Relaxed structures: Zr2Ni

Hydrostatic pressure was applied to Zr2Ni. The atoms and the lattice relaxed at each pressure.

Zr2Ni (I4/mcm), at 1.5 GPa, relaxed in PBE (VASP):
{"group": "I4/mcm", "cell": {"a": 6.478, "c": 5.211}, "sites": [["Ni", "4a", 0, 0, 0.25], ["Zr", "8h", 0.1631, 0.3369, 0.5]]}

Zr2Ni (I4/mcm), at 1.5 GPa, relaxed in r2SCAN (our DFT code):
{"group": "I4/mcm", "cell": {"a": 6.449, "c": 5.215}, "sites": [["Ni", "4a", 0, 0, 0.25], ["Zr", "8h", 0.164, 0.336, 0.5]]}

Zr2Ni (I4/mcm), at 3 GPa, relaxed in PBE (VASP):
{"group": "I4/mcm", "cell": {"a": 6.456, "c": 5.184}, "sites": [["Ni", "4a", 0, 0, 0.25], ["Zr", "8h", 0.1629, 0.3371, 0.5]]}

Zr2Ni (I4/mcm), at 3 GPa, relaxed in r2SCAN (our DFT code):
{"group": "I4/mcm", "cell": {"a": 6.429, "c": 5.187}, "sites": [["Ni", "4a", 0, 0, 0.25], ["Zr", "8h", 0.1637, 0.3363, 0.5]]}

Zr2Ni (I4/mcm), at 6 GPa, relaxed in PBE (VASP):
{"group": "I4/mcm", "cell": {"a": 6.415, "c": 5.136}, "sites": [["Ni", "4a", 0, 0, 0.25], ["Zr", "8h", 0.1624, 0.3376, 0.5]]}

Zr2Ni (I4/mcm), at 6 GPa, relaxed in r2SCAN (our DFT code):
{"group": "I4/mcm", "cell": {"a": 6.391, "c": 5.137}, "sites": [["Ni", "4a", 0, 0, 0.25], ["Zr", "8h", 0.1632, 0.3368, 0.5]]}
